Crystal record: Cr4NbN5 (Immm)

Cr4NbN5 was modelled from Ti4NbN5 (Immm; itself made from TiN by substitution) by replacing Ti by Cr.

PBEsol: plane-wave DFT (VASP), gave the structure
PET-OMat-S: machine-learned potential, relaxed for itself
r2SCAN+rVV10: meta-GGA DFT (VASP), at the PBEsol geometry

Computing times, on virtual CPUs of a shared server
Method | k-points | One run
PBEsol (VASP) | 10×10×10 | 4.2 min on 8 CPUs
r2SCAN+rVV10 (VASP) | 10×10×10 | 8.5 min on 12 CPUs
PET-OMat-S | n/a | under 1 s on 1 CPU
One run is the wall time to compute the 10-atom cell from scratch, at fixed geometry with those k-points, plus any analysis of its bands, orbitals and charges, which differs between methods.

The spins were started parallel, and another order may lie lower.

Formation energy (eV/atom): PBEsol gives −0.663, PET-OMat-S gives −0.536
Spin moment per atom (μB): PBEsol gives 0.95, r2SCAN+rVV10 gives 1.06
Volume per atom (Å³): PBEsol gives 8.99, PET-OMat-S gives 9.28
Bulk modulus (GPa): PET-OMat-S gives 220

It has no band gap in PBEsol, and the states at the Fermi level are mainly Cr d.

At 0 K, PET-OMat-S finds it unstable, with imaginary vibration at the zone centre (down to 71i cm⁻¹).

The crystal is orthorhombic (Immm). Its primitive cell in JSON:
{"lattice_angstrom": [[-2.9693, 0.0, 0.0], [0.0, 4.1616, 0.0], [1.4846, -2.0808, -7.2748]], "species": ["N", "N", "N", "N", "N", "Cr", "Cr", "Cr", "Cr", "Nb"], "fractional": [[0.8023, 0.3023, 0.6047], [0.1977, 0.6977, 0.3953], [0.6084, 0.1084, 0.2168], [0.0, 0.5, 0.0], [0.3916, 0.8916, 0.7832], [0.7982, 0.7982, 0.5963], [0.2018, 0.2018, 0.4037], [0.6021, 0.6021, 0.2043], [0.3979, 0.3979, 0.7957], [0.0, 0.0, 0.0]]}